Relaxed structures: ThPt2Si2

Biaxial strain was applied to ThPt2Si2 in the (100) plane. Positive strain is tensile. The atoms and the rest of the lattice relaxed, so that the only stress is the imposed one.

ThPt2Si2 (I4/mmm), relaxed in r2SCAN (our DFT code):
{"group": "I4/mmm", "cell": {"a": 4.258, "c": 9.906}, "sites": [["Pt", "4d", 0, 0.5, 0.25], ["Si", "4e", 0, 0, 0.3798], ["Th", "2a", 0, 0, 0]]}

ThPt2Si2 (I4/mmm), relaxed in LDA (VASP):
{"group": "I4/mmm", "cell": {"a": 4.205, "c": 9.86}, "sites": [["Pt", "4d", 0, 0.5, 0.25], ["Si", "4e", 0, 0, 0.3806], ["Th", "2a", 0, 0, 0]]}

ThPt2Si2 (I4/mmm), -1.2% biaxial strain in the (100) plane, relaxed in r2SCAN (our DFT code):
{"group": "Immm", "cell": {"a": 4.207, "b": 4.309, "c": 9.787}, "sites": [["Pt", "4j", 0, 0.5, 0.2526], ["Si", "4i", 0, 0, 0.3796], ["Th", "2a", 0, 0, 0]]}

ThPt2Si2 (I4/mmm), -1.2% biaxial strain in the (100) plane, relaxed in PBEsol (our DFT code):
{"group": "Immm", "cell": {"a": 4.165, "b": 4.266, "c": 9.787}, "sites": [["Pt", "4j", 0, 0.5, 0.2522], ["Si", "4i", 0, 0, 0.3805], ["Th", "2a", 0, 0, 0]]}

ThPt2Si2 (I4/mmm), -2.4% biaxial strain in the (100) plane, relaxed in r2SCAN (our DFT code):
{"group": "Immm", "cell": {"a": 4.156, "b": 4.363, "c": 9.668}, "sites": [["Pt", "4j", 0, 0.5, 0.2546], ["Si", "4i", 0, 0, 0.3793], ["Th", "2a", 0, 0, 0]]}

ThPt2Si2 (I4/mmm), -2.4% biaxial strain in the (100) plane, relaxed in PBEsol (our DFT code):
{"group": "Immm", "cell": {"a": 4.114, "b": 4.319, "c": 9.668}, "sites": [["Pt", "4j", 0, 0.5, 0.2542], ["Si", "4i", 0, 0, 0.3802], ["Th", "2a", 0, 0, 0]]}

ThPt2Si2 (I4/mmm), -3.6% biaxial strain in the (100) plane, relaxed in r2SCAN (our DFT code):
{"group": "Immm", "cell": {"a": 4.104, "b": 4.419, "c": 9.549}, "sites": [["Pt", "4j", 0, 0.5, 0.2564], ["Si", "4i", 0, 0, 0.379], ["Th", "2a", 0, 0, 0]]}

ThPt2Si2 (I4/mmm), -3.6% biaxial strain in the (100) plane, relaxed in PBEsol (our DFT code):
{"group": "Immm", "cell": {"a": 4.064, "b": 4.374, "c": 9.55}, "sites": [["Pt", "4j", 0, 0.5, 0.2562], ["Si", "4i", 0, 0, 0.3799], ["Th", "2a", 0, 0, 0]]}

ThPt2Si2 (I4/mmm), -3.6% biaxial strain in the (100) plane, relaxed in LDA (VASP):
{"group": "Immm", "cell": {"a": 4.054, "b": 4.366, "c": 9.505}, "sites": [["Pt", "4j", 0, 0.5, 0.2566], ["Si", "4i", 0, 0, 0.3798], ["Th", "2a", 0, 0, 0]]}

ThPt2Si2 (I4/mmm), -3.6% biaxial strain in the (100) plane, other dimensions held, relaxed in r2SCAN (our DFT code):
{"group": "Immm", "cell": {"a": 4.104, "b": 4.258, "c": 9.549}, "sites": [["Pt", "4j", 0, 0.5, 0.2531], ["Si", "4i", 0, 0, 0.3809], ["Th", "2a", 0, 0, 0]]}

ThPt2Si2 (I4/mmm), -3.6% biaxial strain in the (100) plane, other dimensions held, relaxed in PBEsol (our DFT code):
{"group": "Immm", "cell": {"a": 4.064, "b": 4.215, "c": 9.55}, "sites": [["Pt", "4j", 0, 0.5, 0.253], ["Si", "4i", 0, 0, 0.3817], ["Th", "2a", 0, 0, 0]]}
